Relaxed structures from a DFT study of interstitial H in BAs (F-43m)

They can include metastable forms and reference structures, such as a clean host or a free molecule. Learned potentials proposed many of the starting structures, and made any amorphous part.

A periodic cell (As27B27H, charge +1), relaxed in r2SCAN:
55
Lattice="-7.1767 0 7.1767 0 7.1767 7.1767 -7.1767 7.1767 0" pbc="T T T"
B -2.413 0.012 2.417
B -4.76 2.392 2.38
B -0.013 2.391 2.386
B -7.119 4.762 2.398
As -3.574 3.59 3.576
As -5.963 5.982 3.589
As -8.368 8.371 3.588
B -7.132 2.433 4.732
B -4.772 0.01 4.768
B -2.391 2.392 4.784
B -9.565 4.786 4.781
B -4.758 4.787 4.782
B -7.172 7.172 4.781
As -5.967 3.602 5.964
As -8.368 5.979 5.97
As -3.571 5.987 5.979
As -10.76 8.368 5.971
As -5.974 8.368 5.968
As -8.365 10.756 5.975
B -7.061 0.113 7.014
B -9.552 2.399 7.165
B -4.8 2.373 7.159
B -11.949 4.785 7.169
B -7.171 4.785 7.168
H -0.978 6.734 7.218
B -9.565 7.173 7.169
B -4.778 7.172 7.17
B -7.17 9.56 7.17
B -9.609 11.898 7.18
As -3.575 8.368 8.346
As -5.96 10.75 8.347
As -8.367 3.593 8.359
As -10.758 5.978 8.359
As -5.976 5.978 8.359
As -13.158 8.379 8.376
As -8.367 8.366 8.358
As -10.801 10.722 8.371
As -8.514 12.986 8.535
B -9.562 4.786 9.562
B -4.794 4.776 9.564
B -11.958 7.164 9.557
B -7.169 7.175 9.557
B -9.568 9.553 9.556
As -8.364 5.981 10.748
As -5.963 8.373 10.733
As -8.383 10.766 10.745
As -10.767 8.367 10.75
As -13.163 10.756 10.756
As -10.779 13.144 10.764
B -9.552 7.181 11.944
B -7.181 4.783 11.952
B -11.959 9.565 11.953
As -8.365 8.458 13.06
As -10.762 10.762 13.141
As -13.123 13.141 13.108

A periodic cell (As27B27H, charge -1), relaxed in r2SCAN:
55
Lattice="-7.1767 0 7.1767 0 7.1767 7.1767 -7.1767 7.1767 0" pbc="T T T"
B -6.843 6.845 0.346
H -6.166 6.165 1.094
As -3.61 3.607 3.563
As -6.002 5.997 3.562
As -8.387 8.384 3.565
B -2.411 2.408 4.767
B -4.809 4.806 4.771
B -7.191 7.188 4.772
As -6.005 3.6 5.954
As -8.389 5.994 5.962
As -3.603 6.003 5.953
As -10.785 8.391 5.965
As -5.996 8.387 5.961
As -8.394 10.783 5.963
B -4.8 2.43 7.167
B -7.192 4.797 7.163
B -2.432 4.798 7.165
B -9.582 7.193 7.166
B -4.8 7.19 7.163
B -7.196 9.581 7.165
As -8.39 3.594 8.345
As -10.782 5.998 8.349
As -3.596 8.389 8.345
As -6.002 10.78 8.348
As -5.997 5.995 8.357
As -13.117 8.432 8.395
As -8.39 8.388 8.358
As -10.783 10.782 8.355
As -8.435 13.118 8.393
B -9.582 4.802 9.547
B -4.805 9.58 9.547
B -7.186 2.418 9.557
B -4.802 4.799 9.562
B -11.947 7.215 9.584
B -7.193 7.191 9.56
B -2.421 7.184 9.558
B -9.587 9.583 9.566
B -7.223 11.943 9.583
As -8.396 5.999 10.751
As -10.76 8.383 10.765
As -6.002 8.395 10.751
As -13.175 10.779 10.755
As -8.389 10.757 10.764
As -10.782 13.173 10.755
B -7.194 4.805 11.942
B -4.805 7.192 11.94
B -9.575 7.215 11.958
B -11.969 9.582 11.951
B -7.218 9.571 11.959
B -9.584 11.967 11.95
As -10.762 10.761 13.141
As -13.134 13.134 13.106
As -8.344 8.338 13.165
B -9.562 9.56 14.311
B -11.944 11.94 14.304

A periodic cell (As27B27H, atomic moments summing to 0.6 μB), relaxed in r2SCAN:
55
Lattice="-7.1767 0 7.1767 0 7.1767 7.1767 -7.1767 7.1767 0" pbc="T T T"
As -3.587 3.591 3.566
As -5.985 5.985 3.559
As -8.372 8.367 3.56
B -2.387 2.393 4.765
B -4.784 4.792 4.764
B -7.179 7.174 4.766
As -5.978 3.594 5.955
As -8.374 5.98 5.961
As -3.586 5.984 5.96
As -10.762 8.376 5.956
As -5.984 8.37 5.959
As -8.372 10.767 5.962
B -6.971 0.204 6.956
B -4.783 2.396 7.155
B -2.45 4.727 7.157
B -7.175 4.785 7.159
B -9.569 7.178 7.158
B -4.786 7.174 7.161
B -7.18 9.568 7.16
H -7.725 13.848 7.597
As -8.372 3.588 8.349
As -10.765 5.982 8.349
As -13.121 8.41 8.334
As -3.586 8.368 8.347
As -10.794 10.736 8.35
As -5.985 10.767 8.346
As -5.982 5.979 8.352
As -8.375 8.372 8.351
As -8.656 12.876 8.621
B -7.178 2.387 9.542
B -11.965 7.177 9.543
B -4.782 9.572 9.547
B -9.569 4.785 9.551
B -4.792 4.78 9.555
B -7.176 7.178 9.551
B -2.443 7.185 9.6
B -9.573 9.563 9.555
B -7.166 11.914 9.596
As -8.373 5.981 10.742
As -10.768 8.366 10.744
As -5.977 8.376 10.736
As -13.166 10.761 10.745
As -8.375 10.745 10.763
As -10.788 13.155 10.765
B -7.178 4.794 11.948
B -9.559 7.178 11.948
B -4.772 7.18 11.933
B -11.964 9.566 11.945
B -7.17 9.586 11.929
B -9.572 11.959 11.953
As -8.362 8.417 13.089
As -10.769 10.761 13.14
As -13.118 13.166 13.093
B -9.56 9.564 14.335
B -11.965 11.969 14.335

A periodic cell (As27B27H, charge +1), relaxed in r2SCAN:
55
Lattice="-7.1767 0 7.1767 0 7.1767 7.1767 -7.1767 7.1767 0" pbc="T T T"
As -8.239 8.234 3.502
H -2.351 2.274 3.628
As -3.692 3.693 3.552
As -5.985 5.981 3.553
B -4.824 4.822 4.832
B -7.149 7.147 4.843
B -2.443 2.438 4.861
As -5.998 3.587 5.984
As -8.38 5.963 5.985
As -3.587 5.998 5.979
As -10.783 8.356 5.966
As -5.964 8.377 5.985
As -8.356 10.781 5.958
B -4.779 2.397 7.162
B -7.182 4.781 7.193
B -2.401 4.774 7.156
B -9.566 7.182 7.166
B -4.781 7.179 7.191
B -7.183 9.565 7.163
As -10.77 5.99 8.347
As -13.139 8.364 8.336
As -5.988 10.767 8.346
As -8.366 13.133 8.331
As -8.382 3.58 8.375
As -5.976 5.977 8.37
As -8.375 8.376 8.359
As -3.58 8.378 8.372
As -10.762 10.759 8.356
B -14.319 9.56 9.542
B -9.562 14.312 9.539
B -9.575 4.806 9.561
B -11.954 7.184 9.556
B -7.176 7.18 9.556
B -9.569 9.568 9.56
B -4.804 9.573 9.558
B -11.953 11.955 9.559
B -7.184 11.951 9.552
As -13.149 10.761 10.749
As -8.373 5.992 10.751
As -10.764 8.376 10.752
As -5.988 8.375 10.753
As -8.372 10.76 10.75
As -10.759 13.144 10.755
B -7.172 4.789 11.933
B -4.785 7.172 11.934
B -9.57 7.184 11.954
B -11.958 9.567 11.954
B -7.179 9.57 11.955
B -9.565 11.951 11.955
As -8.371 8.374 13.146
As -10.764 10.761 13.147
As -13.153 13.155 13.13
B -7.173 7.17 14.332
B -9.568 9.567 14.35
B -11.963 11.961 14.337

A periodic cell (As27B27H, charge +1), relaxed in r2SCAN:
55
Lattice="-7.1767 0 7.1767 0 7.1767 7.1767 -7.1767 7.1767 0" pbc="T T T"
B -0.069 2.33 2.397
B -2.404 4.784 2.383
B -4.791 7.173 2.383
As -3.6 3.587 3.571
As -5.988 5.977 3.569
As -8.429 8.326 3.586
B -2.416 2.387 4.772
B -4.79 4.787 4.77
B -0.029 4.817 4.792
B -7.192 7.16 4.771
B -4.759 9.546 4.793
As -3.586 5.988 5.945
As -5.983 3.593 5.962
As -8.388 5.972 5.967
As -10.78 8.366 5.968
As -6.004 8.365 5.964
As -8.387 10.752 5.964
B -2.371 4.808 7.136
B -4.769 7.204 7.135
B -7.184 0.012 7.173
B -9.566 2.393 7.173
B -4.792 2.401 7.164
B -7.178 4.784 7.163
B -9.579 7.175 7.166
B -7.182 9.572 7.168
B -4.794 11.96 7.168
As -5.995 6.046 8.296
As -10.709 10.762 8.297
As -8.378 3.593 8.369
As -10.773 5.98 8.357
As -13.159 8.375 8.369
As -8.382 8.375 8.352
As -3.595 8.378 8.355
As -5.987 10.767 8.358
As -8.373 13.16 8.356
B -4.68 4.901 9.384
H -5.552 4.027 9.534
B -2.426 7.151 9.548
B -7.179 7.189 9.556
B -9.568 9.576 9.557
B -4.793 9.57 9.556
B -7.184 11.961 9.557
As -8.382 5.987 10.732
As -10.765 8.37 10.735
As -5.989 8.381 10.75
As -8.376 10.766 10.749
As -10.779 13.154 10.764
As -13.328 10.597 10.929
B -9.565 7.187 11.946
B -4.808 7.177 11.949
B -9.579 11.948 11.948
B -7.183 9.574 11.954
As -8.374 8.38 13.143
As -10.766 10.766 13.153
As -13.164 13.165 13.153

A periodic cell (As27B27H, atomic moments summing to 0.6 μB), relaxed in r2SCAN:
55
Lattice="-7.1767 0 7.1767 0 7.1767 7.1767 -7.1767 7.1767 0" pbc="T T T"
B -7.169 7.159 0.014
B -2.39 4.762 2.407
As -3.588 3.566 3.595
As -5.909 5.933 3.559
As -8.393 8.419 3.558
H -8.129 6.202 3.919
B -7.364 6.961 4.608
B -7.169 2.374 4.802
B -4.766 4.758 4.808
B -11.954 7.158 4.801
B -2.386 7.157 4.801
B -4.802 9.525 4.792
B -9.569 9.561 4.806
B -7.172 11.943 4.801
As -5.975 3.568 5.995
As -3.58 5.96 5.992
As -6.003 8.325 5.965
As -10.756 8.354 5.996
As -8.371 10.751 5.993
As -8.415 5.912 6.067
B -7.161 4.75 7.218
B -4.802 7.148 7.173
B -9.574 7.163 7.214
B -7.179 9.528 7.172
B -2.396 9.54 7.188
B -11.95 9.553 7.198
B -9.559 11.948 7.2
B -4.785 11.932 7.186
As -8.375 3.564 8.382
As -10.764 5.955 8.381
As -5.97 5.959 8.392
As -3.602 8.346 8.366
As -13.149 8.356 8.385
As -8.371 8.357 8.389
As -5.981 10.726 8.361
As -10.753 10.751 8.389
As -8.357 13.145 8.386
B -11.929 7.166 9.578
B -7.174 7.156 9.584
B -2.398 7.182 9.565
B -4.785 9.544 9.576
B -14.337 9.575 9.579
B -9.555 9.561 9.594
B -11.942 11.95 9.594
B -7.143 11.928 9.564
As -8.37 5.96 10.775
As -10.751 8.359 10.774
As -5.977 8.352 10.774
As -13.146 10.756 10.776
As -8.358 10.759 10.783
As -10.744 13.145 10.784
B -9.583 11.917 12.003
As -8.366 8.354 13.167
As -10.788 10.714 13.165
As -13.151 13.14 13.166

A periodic cell (As64B64H, charge +1), relaxed in r2SCAN:
129
Lattice="-9.5689 0 9.5689 0 9.5689 9.5689 -9.5689 9.5689 0" pbc="T T T"
B -4.773 2.394 2.389
B -0.008 2.396 2.393
B -7.165 4.786 2.389
B -9.529 7.147 2.419
B -12.004 9.573 2.445
As -3.581 3.591 3.586
As -5.971 5.983 3.585
As -8.361 8.382 3.598
As -10.761 10.763 3.599
B -4.796 0.011 4.794
B -7.165 2.402 4.771
B -2.393 2.394 4.787
B -9.553 4.792 4.776
B -4.777 4.787 4.781
B -0.004 4.785 4.785
B -11.966 7.173 4.8
B -7.166 7.176 4.784
B -9.567 9.567 4.791
B -7.176 11.957 4.783
As -5.972 3.593 5.974
As -8.366 5.987 5.977
As -3.581 5.982 5.977
As -10.763 8.372 5.986
As -5.974 8.375 5.982
As -13.154 10.765 5.983
As -8.368 10.764 5.984
As -10.762 13.155 5.983
B -9.54 2.443 7.124
B -7.155 0.014 7.154
B -4.78 2.397 7.171
B -11.955 4.785 7.176
B -7.165 4.794 7.167
B -2.392 4.784 7.176
B -14.351 7.18 7.178
B -9.565 7.176 7.176
B -4.773 7.178 7.175
B -0.006 7.179 7.173
B -11.96 9.57 7.178
B -7.173 9.566 7.178
B -9.568 11.959 7.178
B -4.782 11.958 7.177
B -7.176 14.351 7.177
As -8.361 3.607 8.362
As -10.762 5.983 8.371
As -5.977 5.986 8.367
As -13.153 8.373 8.373
As -8.371 8.371 8.373
As -3.583 8.378 8.381
As -15.538 10.768 8.367
As -10.762 10.763 8.373
As -5.979 10.764 8.373
As -13.154 13.153 8.37
As -8.368 13.152 8.372
As -10.76 15.54 8.378
B -9.406 0.161 9.4
B -11.945 2.398 9.566
B -7.166 2.404 9.554
B -14.348 4.786 9.568
B -9.563 4.789 9.564
B -4.802 4.766 9.556
B -16.735 7.182 9.568
B -11.957 7.177 9.568
B -7.175 7.175 9.567
B -14.348 9.571 9.565
B -9.566 9.567 9.568
B -4.785 9.566 9.571
B -11.96 11.959 9.566
B -7.173 11.959 9.571
B -9.566 14.346 9.57
B -12.009 16.686 9.575
H -0.904 9.171 9.786
As -10.759 3.597 10.762
As -13.152 5.981 10.762
As -8.371 5.981 10.763
As -15.539 8.374 10.761
As -10.762 8.372 10.764
As -5.984 8.37 10.765
As -17.918 10.795 10.776
As -13.154 10.763 10.763
As -8.371 10.763 10.764
As -3.583 10.76 10.755
As -15.552 13.153 10.764
As -10.764 13.15 10.764
As -5.973 13.156 10.76
As -13.2 15.504 10.78
As -8.36 15.541 10.751
As -10.95 17.744 10.969
B -11.957 4.787 11.96
B -7.183 4.779 11.958
B -14.346 7.178 11.959
B -9.566 7.177 11.959
B -4.803 7.166 11.967
B -16.738 9.564 11.956
B -11.958 9.568 11.958
B -7.175 9.57 11.96
B -14.355 11.956 11.956
B -9.565 11.961 11.959
B -11.968 14.335 11.962
As -5.976 10.768 13.149
As -8.366 13.16 13.147
As -10.761 5.983 13.154
As -13.152 8.373 13.154
As -8.371 8.373 13.154
As -15.546 10.763 13.158
As -10.762 10.764 13.152
As -13.163 13.144 13.162
As -17.943 13.156 13.162
As -15.562 15.539 13.164
As -10.783 15.532 13.171
As -13.194 17.922 13.194
B -9.563 9.573 14.346
B -11.957 7.178 14.35
B -7.181 7.177 14.355
B -14.348 9.566 14.352
B -11.956 11.957 14.35
B -14.355 14.349 14.354
As -10.758 8.376 15.54
As -13.154 10.764 15.549
As -8.36 10.774 15.527
As -15.549 13.153 15.55
As -10.764 13.179 15.524
As -15.546 17.939 15.544
As -17.942 15.546 15.551
As -13.163 15.541 15.557
B -11.944 9.57 16.742
As -10.749 10.846 17.862
As -13.154 13.157 17.939
As -15.545 15.547 17.938
As -17.903 17.935 17.899

A periodic cell (As64B64H, charge -1), relaxed in r2SCAN:
129
Lattice="-9.5689 0 9.5689 0 9.5689 9.5689 -9.5689 9.5689 0" pbc="T T T"
B -9.185 9.186 0.381
H -8.486 8.492 1.079
As -3.588 3.589 3.582
As -5.983 5.983 3.585
As -8.374 8.374 3.592
As -10.765 10.764 3.582
B -2.392 2.392 4.781
B -4.786 4.785 4.781
B -7.18 7.179 4.787
B -9.569 9.568 4.785
As -5.986 3.59 5.978
As -8.375 5.979 5.979
As -3.59 5.985 5.978
As -10.767 8.371 5.977
As -5.979 8.374 5.979
As -13.159 10.764 5.978
As -8.372 10.766 5.977
As -10.765 13.158 5.978
B -4.787 2.393 7.174
B -7.183 4.784 7.179
B -2.393 4.787 7.174
B -9.571 7.176 7.175
B -4.785 7.181 7.178
B -11.962 9.567 7.174
B -7.176 9.571 7.175
B -9.567 11.962 7.174
As -8.387 3.582 8.362
As -10.768 5.976 8.367
As -5.981 5.98 8.371
As -13.159 8.372 8.37
As -8.373 8.373 8.368
As -3.584 8.386 8.361
As -15.554 10.766 8.37
As -10.767 10.767 8.37
As -5.977 10.768 8.366
As -13.158 13.158 8.372
As -8.372 13.159 8.371
As -10.766 15.554 8.371
B -7.182 2.404 9.565
B -9.571 4.784 9.564
B -4.786 4.785 9.572
B -11.96 7.176 9.564
B -7.178 7.178 9.568
B -2.407 7.181 9.564
B -14.351 9.57 9.567
B -9.57 9.57 9.566
B -4.784 9.571 9.564
B -11.962 11.962 9.569
B -7.176 11.96 9.564
B -9.571 14.351 9.567
As -10.772 3.583 10.749
As -3.585 10.772 10.749
As -13.156 5.979 10.76
As -8.375 5.979 10.761
As -15.542 8.374 10.763
As -10.767 8.374 10.763
As -5.979 8.375 10.761
As -17.895 10.801 10.811
As -13.16 10.767 10.765
As -8.374 10.767 10.763
As -15.55 13.158 10.76
As -10.767 13.159 10.765
As -5.98 13.157 10.76
As -13.158 15.55 10.76
As -8.375 15.544 10.762
As -10.805 17.898 10.807
B -9.572 2.405 11.956
B -11.958 4.783 11.953
B -7.178 4.785 11.959
B -14.348 7.178 11.957
B -9.568 7.178 11.959
B -4.786 7.177 11.959
B -16.706 9.595 11.998
B -11.961 9.572 11.961
B -7.178 9.569 11.959
B -2.406 9.571 11.957
B -14.355 11.963 11.964
B -9.572 11.96 11.961
B -4.784 11.959 11.953
B -7.18 14.35 11.957
B -11.964 14.354 11.964
B -9.597 16.711 11.995
As -10.765 5.98 13.153
As -13.157 8.375 13.156
As -8.375 8.375 13.158
As -15.526 10.764 13.179
As -10.769 10.768 13.161
As -5.98 10.765 13.155
As -17.946 13.16 13.156
As -13.158 13.156 13.153
As -8.377 13.158 13.157
As -10.765 15.527 13.177
As -15.551 15.551 13.155
As -13.16 17.945 13.156
B -9.566 4.787 14.352
B -11.959 7.181 14.35
B -7.178 7.177 14.352
B -14.345 9.574 14.36
B -9.572 9.571 14.355
B -4.787 9.564 14.352
B -16.743 11.963 14.35
B -11.965 11.965 14.356
B -7.182 11.96 14.351
B -9.577 14.346 14.36
B -14.354 14.354 14.35
B -11.964 16.742 14.351
As -13.156 10.758 15.549
As -15.553 13.157 15.546
As -10.759 13.154 15.55
As -17.945 15.551 15.549
As -13.158 15.552 15.547
As -15.552 17.944 15.549
As -10.777 8.386 15.551
As -8.386 10.775 15.551
B -9.574 7.182 16.731
B -11.961 9.604 16.745
B -7.182 9.573 16.732
B -14.35 11.965 16.738
B -9.605 11.96 16.745
B -11.965 14.35 16.739
B -16.742 14.352 16.742
B -14.353 16.742 16.742
As -13.155 13.154 17.944
As -15.526 15.526 17.939
As -17.895 17.894 17.901
As -10.748 10.748 17.959
B -11.961 11.961 19.102
B -14.344 14.344 19.128
B -16.707 16.709 19.111

A periodic cell (As64B64H, atomic moments summing to 0.6 μB), relaxed in r2SCAN:
129
Lattice="-9.5689 0 9.5689 0 9.5689 9.5689 -9.5689 9.5689 0" pbc="T T T"
B -4.785 4.783 0.003
B -7.179 4.788 2.389
As -3.586 3.587 3.586
As -5.981 5.983 3.586
As -8.379 8.373 3.581
As -10.765 10.756 3.582
B -4.805 0.003 4.804
B -7.172 2.398 4.775
B -2.391 2.388 4.781
B -9.566 4.766 4.803
B -4.782 4.787 4.781
B -0.004 4.783 4.785
B -11.969 7.169 4.801
B -7.18 7.179 4.78
B -9.573 9.564 4.782
B -4.785 9.565 4.785
B -7.181 11.957 4.784
As -5.977 3.593 5.975
As -8.373 5.982 5.98
As -3.585 5.983 5.981
As -10.767 8.37 5.984
As -5.983 8.371 5.981
As -13.157 10.764 5.981
As -8.377 10.76 5.98
As -10.767 13.154 5.981
B -7.143 0.005 7.141
B -9.563 2.428 7.14
B -4.778 2.398 7.171
B -11.962 4.781 7.182
B -7.171 4.793 7.171
B -2.39 4.787 7.178
B -14.356 7.175 7.181
B -9.569 7.176 7.177
B -4.781 7.179 7.178
B -11.962 9.569 7.178
B -7.178 9.567 7.178
B -9.571 11.959 7.177
B -4.785 11.957 7.18
B -7.181 14.352 7.18
As -8.365 3.6 8.364
As -10.764 5.979 8.373
As -5.981 5.982 8.372
As -13.158 8.373 8.374
As -8.374 8.372 8.373
As -3.582 8.372 8.379
As -15.54 10.771 8.365
As -10.766 10.764 8.374
As -5.981 10.761 8.376
As -13.156 13.156 8.372
As -8.377 13.156 8.376
As -10.765 15.555 8.379
B -9.365 0.203 9.36
B -11.948 2.386 9.566
B -7.145 2.425 9.563
B -9.566 4.786 9.566
B -4.805 4.764 9.564
B -16.75 7.189 9.565
B -11.961 7.176 9.568
B -7.178 7.176 9.569
B -14.352 9.572 9.566
B -9.57 9.568 9.57
B -4.783 9.564 9.571
B -11.962 11.96 9.569
B -7.178 11.96 9.57
B -9.573 14.355 9.572
B -12.024 16.682 9.575
H -10.073 18.638 10.045
As -17.893 10.812 10.742
As -10.762 3.587 10.761
As -13.156 5.981 10.765
As -8.374 5.98 10.765
As -15.55 8.375 10.761
As -10.766 8.371 10.765
As -5.984 8.37 10.765
As -13.157 10.763 10.765
As -8.373 10.764 10.765
As -3.583 10.757 10.764
As -15.544 13.162 10.767
As -10.767 13.153 10.766
As -5.982 13.156 10.766
As -13.204 15.503 10.772
As -8.38 15.555 10.763
As -11.059 17.647 11.06
B -9.568 2.386 11.948
B -16.751 9.571 11.948
B -11.959 4.783 11.958
B -7.183 4.78 11.961
B -14.355 7.178 11.958
B -9.57 7.176 11.961
B -4.802 7.168 11.968
B -11.961 9.568 11.961
B -7.178 9.568 11.96
B -14.357 11.955 11.961
B -9.569 11.96 11.96
B -4.781 11.958 11.958
B -11.97 14.336 11.968
B -9.573 16.682 12.024
B -12.025 19.131 12.024
As -10.766 5.981 13.156
As -13.156 8.371 13.155
As -8.374 8.372 13.156
As -15.554 10.759 13.157
As -10.765 10.764 13.157
As -5.982 10.764 13.155
As -13.165 13.146 13.163
As -17.947 13.152 13.157
As -8.373 13.157 13.155
As -15.56 15.541 13.163
As -10.774 15.503 13.202
As -13.204 17.933 13.203
B -11.959 7.179 14.353
B -7.182 7.175 14.355
B -9.567 9.571 14.35
B -11.963 11.956 14.356
B -14.359 14.348 14.358
As -10.762 8.376 15.549
As -8.366 10.772 15.536
As -10.768 13.163 15.542
As -15.544 17.937 15.543
As -13.158 10.759 15.553
As -15.554 13.152 15.553
As -17.947 15.548 15.553
As -13.164 15.541 15.559
B -9.567 7.189 16.749
B -11.948 9.571 16.75
As -10.742 10.818 17.886
As -13.157 13.152 17.946
As -15.553 15.548 17.945
As -17.89 17.962 17.888

A periodic cell (As64B64H, charge +1), relaxed in r2SCAN:
129
Lattice="-9.5689 0 9.5689 0 9.5689 9.5689 -9.5689 9.5689 0" pbc="T T T"
B -4.784 4.782 0.003
B -7.175 7.175 0.001
B -4.793 2.394 2.408
B -7.18 4.782 2.398
B -2.397 4.788 2.41
B -4.783 7.176 2.398
As -10.569 10.56 3.405
As -3.675 3.672 3.603
As -6.007 6.007 3.589
As -8.358 8.357 3.572
H -2.046 2.151 3.856
B -7.184 2.395 4.792
B -9.571 4.782 4.79
B -4.839 4.835 4.815
B -0.004 4.787 4.781
B -7.186 7.182 4.804
B -2.399 7.182 4.793
B -9.542 9.54 4.824
B -4.785 9.569 4.79
B -7.172 11.958 4.789
B -2.552 2.562 4.946
As -6.001 3.599 5.995
As -8.381 5.982 5.99
As -3.6 6.001 5.995
As -10.774 8.364 5.993
As -5.984 8.381 5.989
As -13.188 10.761 6.009
As -8.366 10.774 5.993
As -10.759 13.195 6.016
B -7.174 0.001 7.174
B -9.572 2.393 7.181
B -4.801 2.4 7.193
B -11.961 4.782 7.181
B -7.19 4.788 7.193
B -2.405 4.802 7.197
B -14.353 7.177 7.179
B -9.571 7.174 7.189
B -4.794 7.186 7.192
B -0.004 7.174 7.174
B -11.958 9.572 7.184
B -7.179 9.567 7.189
B -2.397 9.568 7.182
B -9.573 11.958 7.187
B -4.786 11.958 7.181
B -7.178 14.352 7.18
As -8.383 3.591 8.382
As -10.771 5.979 8.382
As -5.987 5.985 8.382
As -13.159 8.375 8.376
As -8.376 8.374 8.382
As -3.595 8.382 8.381
As -15.551 10.767 8.375
As -10.768 10.768 8.382
As -5.982 10.77 8.381
As -13.162 13.16 8.383
As -8.375 13.161 8.378
As -10.768 15.554 8.377
B -7.165 2.398 9.558
B -9.575 4.785 9.584
B -4.79 4.785 9.575
B -11.962 7.179 9.574
B -7.181 7.176 9.578
B -2.405 7.165 9.56
B -14.351 9.572 9.57
B -9.572 9.568 9.576
B -4.791 9.57 9.582
B -11.964 11.962 9.576
B -7.182 11.96 9.575
B -2.394 11.958 9.57
B -9.575 14.352 9.571
As -17.905 10.75 10.728
As -10.751 17.907 10.731
As -10.775 3.581 10.77
As -13.158 5.982 10.767
As -8.378 5.984 10.775
As -15.54 8.369 10.762
As -10.768 8.376 10.771
As -5.988 8.375 10.774
As -13.159 10.767 10.769
As -8.377 10.767 10.771
As -3.588 10.774 10.769
As -15.55 13.159 10.769
As -10.768 13.159 10.769
As -5.985 13.159 10.766
As -13.161 15.548 10.769
As -8.369 15.542 10.762
B -19.083 11.956 11.916
B -11.968 19.085 11.919
B -9.573 7.178 11.968
B -4.789 7.173 11.963
B -16.73 9.566 11.957
B -11.963 9.57 11.966
B -7.183 9.569 11.968
B -14.354 11.961 11.964
B -9.573 11.961 11.965
B -16.748 14.352 11.964
B -11.965 14.351 11.964
B -9.569 16.729 11.958
As -10.771 5.989 13.165
As -13.159 8.377 13.16
As -8.378 8.376 13.164
As -15.545 10.767 13.16
As -10.768 10.768 13.162
As -5.991 10.769 13.163
As -17.935 13.153 13.165
As -13.159 13.159 13.161
As -8.377 13.158 13.16
As -15.552 15.55 13.162
As -10.768 15.545 13.16
As -13.159 17.932 13.161
B -4.787 9.572 14.346
B -7.178 7.176 14.355
B -9.573 9.57 14.359
B -11.963 11.961 14.357
B -14.355 14.352 14.356
B -11.962 16.739 14.357
As -15.548 17.941 15.549
As -10.769 8.377 15.553
As -13.158 10.768 15.553
As -8.377 10.767 15.553
As -15.548 13.16 15.555
As -10.768 13.158 15.553
As -17.941 15.55 15.55
As -13.16 15.548 15.554
As -10.767 10.765 17.94
As -13.159 13.157 17.942
As -15.549 15.55 17.943
As -17.935 17.936 17.93
B -9.563 9.561 19.122

A periodic cell (As27B27H, charge +1), relaxed in r2SCAN:
55
Lattice="-7.1767 0 7.1767 0 7.1767 7.1767 -7.1767 7.1767 0" pbc="T T T"
B -0.009 0.013 0.011
B -2.55 4.649 2.209
B -2.399 0.01 2.395
B -4.777 2.419 2.387
B -0.014 2.399 2.395
B -7.186 4.795 2.393
B -4.8 7.18 2.395
As -3.607 3.594 3.6
As -5.995 5.992 3.582
As -8.38 8.379 3.584
B -4.777 0.017 4.786
B -7.178 2.426 4.79
B -2.387 2.404 4.784
B -9.578 4.794 4.785
B -4.792 4.814 4.785
B -7.186 7.186 4.788
B -2.422 7.224 4.821
B -4.799 9.569 4.784
B -7.162 11.937 4.808
As -5.98 3.615 5.984
As -8.383 5.99 5.971
As -3.597 5.991 5.99
As -10.764 8.391 5.981
As -5.991 8.376 5.977
As -8.383 10.768 5.991
B -4.831 11.943 7.142
B -4.79 2.407 7.179
B -7.19 4.806 7.178
B -2.398 4.797 7.183
B -9.577 7.176 7.177
B -4.798 7.189 7.184
B -7.187 9.564 7.184
B -2.42 9.568 7.165
As -8.375 3.56 8.326
As -10.849 5.992 8.296
As -5.985 5.987 8.378
As -13.162 8.388 8.371
As -8.389 8.38 8.38
As -3.596 8.378 8.371
As -10.771 10.776 8.37
As -6 10.769 8.368
As -8.38 13.167 8.372
B -4.787 4.797 9.573
B -7.124 7.245 9.579
B -9.576 9.584 9.573
H -9.021 5.65 9.672
As -10.773 8.387 10.749
As -13.158 10.768 10.748
As -5.948 8.428 10.779
As -8.381 10.78 10.76
As -10.768 13.167 10.761
As -8.185 6.188 10.971
As -10.779 10.769 13.136
As -8.362 8.407 13.169
As -13.162 13.188 13.154

A periodic cell (As27B27H, charge -1), relaxed in r2SCAN:
55
Lattice="-7.1767 0 7.1767 0 7.1767 7.1767 -7.1767 7.1767 0" pbc="T T T"
B -4.786 4.784 0.034
B -2.392 4.786 2.396
B -9.564 7.179 2.407
B -4.784 7.179 2.396
B -7.185 9.565 2.407
As -3.587 3.585 3.587
As -5.984 5.982 3.587
As -8.374 8.372 3.574
B -4.779 0.019 4.796
B -9.548 4.791 4.795
B -4.786 4.784 4.791
B -0.024 4.776 4.795
B -7.181 7.18 4.791
B -2.391 7.179 4.791
B -4.793 9.547 4.796
B -9.567 9.565 4.791
As -5.983 3.586 5.985
As -8.366 5.981 5.977
As -3.588 5.981 5.985
As -10.766 8.378 5.977
As -5.982 8.366 5.977
As -8.382 10.763 5.977
B -9.587 2.412 7.175
B -7.182 4.785 7.187
B -9.57 7.176 7.181
B -4.786 7.179 7.188
B -11.962 9.564 7.188
B -7.179 9.568 7.181
B -9.567 11.959 7.188
B -7.16 14.332 7.175
As -8.376 3.579 8.374
As -10.768 5.979 8.377
As -5.979 5.976 8.37
As -13.167 8.37 8.374
As -8.374 8.372 8.375
As -3.581 8.374 8.374
As -10.77 10.767 8.37
As -5.981 10.766 8.377
As -8.372 13.165 8.374
B -4.786 4.784 9.56
B -7.175 7.172 9.578
B -9.573 9.572 9.578
B -4.787 9.565 9.572
B -7.18 11.959 9.573
As -8.377 5.974 10.768
As -10.771 8.371 10.769
As -5.977 8.373 10.768
As -13.139 10.784 10.789
As -8.371 10.77 10.768
As -10.787 13.136 10.79
H -11.963 11.961 11.894
B -7.181 9.565 11.968
As -10.792 10.79 13.136
As -13.134 13.13 13.136
As -8.374 8.372 13.166
